Orthorhombic AgCoNi2 from first principles

This crystal was derived from RuCoNi2 (Imm2; itself made from Co by substitution) by replacing Ru by Ag.

How was it computed?
We optimised the atoms and lattice with plane-wave PBEsol in VASP, keeping the symmetry. We then ran MVS (VASP) on the result. For comparison we relaxed it with the machine-learned potential PET-OMat-S.

Computing times, on virtual CPUs of a shared Intel Xeon server
Method | k-points | One run
PBEsol (VASP) | 16×16×16 | not given
MVS (VASP) | 16×16×16 | not given
r2SCAN (GPAW) | 16×16×16 | 48 min on 8 CPUs
PET-OMat-S | n/a | under 1 s on 1 CPU
PBEsol+DMFT (w2dynamics) | 16×16×16 | not given
One run is the wall time to compute the 4-atom cell from scratch, at fixed geometry with those k-points, plus any analysis of its bands, orbitals and charges, which differs between methods. DMFT's k-points and times are for primitive cells, which can have fewer atoms, and one run covers its bands and all the iterations of its loop.

A machine-learned potential finds that this structure, once disturbed, distorts and gains at least 18 meV per atom. MVS is the meta-GGA “made very simple”, a forerunner of SCAN. Bulk AgCoNi2 was computed with parallel spins. At its relaxed geometry under PBEsol, one antiparallel start ends about 35 meV per magnetic atom higher, and no other order was tried.

What does the calculation predict?
Property | PBEsol | PET-OMat-S | MVS
Formation energy (eV/atom) | 0.288 | 0.285 | n/a
Spin moment per atom (μB) | 0.71 | n/a | 0.82
Volume per atom (Å³) | 12.03 | 12.58 | n/a
Bulk modulus (GPa) | n/a | 160 | n/a

It has no band gap in PBEsol, and the states at the Fermi level are mainly Ni d and Co d. Dynamical mean-field theory (PBEsol+DMFT in w2dynamics; U = 7.3 eV and J = 0.88 eV on Co d; U = 8.5 eV and J = 0.93 eV on Ni d) describes the paramagnet at 600 K. Such results depend on U and J. The paramagnet is a metal whose quasiparticles are damped, so its mass enhancement is rough. It has a mass enhancement of 3.3 and unscreened d moments of up to 1.4 μB.

What is known of its stability?
At 0 K, PET-OMat-S finds it unstable, with imaginary vibration in a supercell of 64 atoms (down to 31i cm⁻¹). In PBEsol it is unstable against its elements.

Where are the atoms?
data_AgCoNi2
_symmetry_space_group_name_H-M 'Imm2'
_symmetry_Int_Tables_number 44
_cell_length_a 2.593
_cell_length_b 8.342
_cell_length_c 4.448
_cell_angle_alpha 90
_cell_angle_beta 90
_cell_angle_gamma 90
loop_
_atom_site_label
_atom_site_fract_x
_atom_site_fract_y
_atom_site_fract_z
Co1 0.5 0 0.1784
Ni1 0 0.2389 0.3189
Ag1 0 0 0.6838